Relaxed structures: CsKMgPb

The amount of Rb in CsKMgPb was varied, by putting it in place of one Cs atom in cells of 32 and 16 atoms. In each cell the atoms and the lattice relaxed.

CsKMgPb (P21/m), relaxed in HSE06:
{"group": "P2_1/m", "cell": {"a": 7.182, "b": 6.71, "c": 7.744, "beta": 105.55}, "sites": [["Cs", "2e", 0.4503, 0.75, 0.8085], ["K", "2e", 0.1892, 0.25, 0.5136], ["Mg", "2a", 0, 0, 0], ["Pb", "2e", 0.2292, 0.75, 0.2713]]}

Rb substituting for Cs in CsKMgPb (P21/m), 12.5% Rb, relaxed in HSE06:
32
Lattice="-5.2501 -6.6997 -7.3957 5.2501 -6.6997 7.3957 -9.13 0 7.485" pbc="T T T"
Pb -4.128 -8.375 -5.38
K -4.897 -5.005 -3.548
Pb -8.318 -5.038 -1.959
Cs -3.586 -8.375 -1.403
Mg -0.016 -10.064 0.016
Mg -7.206 -6.704 0.05
Mg -0.016 -6.685 0.016
Mg -0.014 -3.333 0.012
Mg -0.014 -0.017 0.012
Cs -3.612 -11.713 1.453
Cs -10.821 -5.031 1.495
Cs -3.612 -5.036 1.453
Pb 1.097 -8.375 2.012
Pb -6.094 -8.375 2.057
K -2.289 -8.375 3.643
K -2.29 -1.675 3.6
K -9.495 -8.375 3.671
K 0.353 -5.044 3.847
K -6.829 -11.722 3.855
K -6.829 -5.027 3.855
Pb -3.068 -5.011 5.436
Pb -10.238 -5.003 5.48
Cs -5.516 -8.375 6.042
Rb 1.715 -8.375 6.004
Cs -5.52 -1.675 6.018
Mg -1.91 -10.054 7.403
Mg -1.91 -6.695 7.403
Mg -1.956 -3.346 7.446
Cs -5.571 -5.018 8.891
Pb -0.766 -8.375 9.383
K -4.225 -8.375 11.05
Pb -4.988 -5.046 12.876

Rb substituting for Cs in CsKMgPb (P21/m), 12.5% Rb, relaxed in PBEsol:
32
Lattice="-5.1903 -6.5967 -7.2798 5.1903 -6.5967 7.2798 -8.956 0 7.3184" pbc="T T T"
Pb -4.032 -8.246 -5.266
K -4.828 -4.933 -3.484
Cs -3.518 -8.246 -1.376
Mg -0.016 -9.911 0.016
Mg -7.089 -6.601 0.025
Mg -0.016 -6.581 0.016
Mg -0.016 -3.281 0.012
Mg -0.016 -0.017 0.012
Cs -3.558 -11.528 1.405
Cs -10.65 -4.953 1.42
Cs -3.558 -4.964 1.405
Pb -5.94 -8.246 2.031
Pb 1.13 -8.246 2.011
Pb -5.867 -1.649 1.962
K -2.242 -8.246 3.549
K -2.241 -1.649 3.509
K -9.327 -8.246 3.552
K -6.703 -11.543 3.781
K 0.362 -4.962 3.796
K -6.703 -4.949 3.781
Pb -3.045 -11.558 5.297
Pb -10.093 -4.928 5.311
Pb -3.045 -4.934 5.297
Cs -5.399 -8.246 5.927
Rb 1.709 -8.246 5.908
Cs -5.403 -1.649 5.902
Mg -1.857 -9.9 7.265
Mg -1.857 -6.592 7.265
Mg -1.899 -3.294 7.305
Cs -5.46 -4.942 8.699
K -4.117 -8.246 10.811
Pb -4.903 -4.967 12.591

Rb substituting for Cs in CsKMgPb (P21/m), 12.5% Rb, relaxed in r2SCAN:
32
Lattice="-5.173 -6.6566 -7.3863 5.173 -6.6566 7.3863 -9.0806 0 7.5356" pbc="T T T"
Pb -4.096 -8.321 -5.357
K -4.791 -4.977 -3.539
Pb -8.21 -5.008 -1.943
Cs -3.572 -8.321 -1.396
Mg -0.016 -9.999 0.017
Mg -0.016 -6.642 0.017
Mg -7.091 -3.333 0.035
Mg -0.019 -3.31 0.011
Mg -0.019 -0.018 0.011
Mg -7.143 -6.661 0.081
Cs -3.567 -11.631 1.479
Cs -10.71 -5 1.548
Cs -3.567 -5.011 1.479
Pb 1.052 -8.321 2.031
Pb -6.077 -8.321 2.105
K -2.334 -1.664 3.618
K -9.475 -8.321 3.725
K -2.333 -8.321 3.662
K 0.382 -5.008 3.848
K -6.738 -11.647 3.885
K -6.738 -4.994 3.885
Pb -3.038 -4.977 5.443
Pb -10.146 -4.973 5.517
Rb 1.659 -8.321 5.996
Cs -5.521 -1.664 6.042
Cs -5.511 -8.321 6.073
Mg -1.918 -6.652 7.421
Mg -1.97 -3.324 7.467
Cs -5.537 -4.985 8.934
Pb -0.819 -8.321 9.417
K -4.277 -8.321 11.085
Pb -4.973 -5.012 12.903

Rb substituting for Cs in CsKMgPb (P21/m), 25% Rb, relaxed in HSE06:
16
Lattice="5.2424 0 7.3457 -7.1805 6.708 0.0458 -7.1805 -6.708 0.0458" pbc="T T T"
Mg -7.209 -3.337 0.078
Mg -7.209 -0.017 0.078
Cs -3.624 1.666 1.437
Cs -10.804 1.688 1.483
Pb -5.996 5.031 1.968
Pb -6.032 -1.677 2.07
K -9.461 -1.677 3.636
K -2.285 -1.677 3.586
K 0.35 1.702 3.816
K -6.831 1.652 3.862
Pb -3.098 -4.986 5.405
Pb -3.098 1.632 5.405
Cs 1.664 -1.677 5.943
Rb -5.469 -1.677 6.014
Mg -9.105 0.016 7.404
Mg -1.924 3.337 7.358

Rb substituting for Cs in CsKMgPb (P21/m), 25% Rb, relaxed in PBEsol:
16
Lattice="5.166 0 7.2314 -7.0575 6.6047 0.0322 -7.0575 -6.6047 0.0322" pbc="T T T"
Mg -7.086 -3.287 0.063
Mg -7.086 -0.015 0.063
Cs -3.564 1.633 1.393
Cs -10.621 1.67 1.425
Pb -5.847 4.954 1.964
Pb -5.88 -1.651 2.056
K -9.299 -1.651 3.538
K -2.239 -1.651 3.509
K -6.704 1.63 3.797
K 0.354 1.672 3.765
Pb -3.075 -4.914 5.273
Pb -3.075 1.612 5.273
Rb -5.366 -1.651 5.919
Cs 1.654 -1.651 5.862
Mg -1.878 3.288 7.234
Mg -8.936 0.015 7.266

Rb substituting for Cs in CsKMgPb (P21/m), 25% Rb, relaxed in r2SCAN:
16
Lattice="5.1889 0 7.3381 -7.1304 6.6653 0.0624 -7.1304 -6.6653 0.0624" pbc="T T T"
Mg -7.163 -3.313 0.097
Mg -7.163 -0.019 0.097
Cs -3.587 1.646 1.456
Cs -10.717 1.686 1.518
Pb -5.976 4.999 1.993
Pb -6.02 -1.666 2.102
K -2.313 -1.666 3.593
K -9.446 -1.666 3.661
K 0.378 1.687 3.814
K -6.752 1.645 3.876
Pb -3.068 -4.953 5.405
Pb -3.068 1.62 5.405
Cs 1.622 -1.666 5.936
Rb -5.456 -1.666 6.022
Mg -9.053 0.017 7.426
Mg -1.922 3.316 7.363
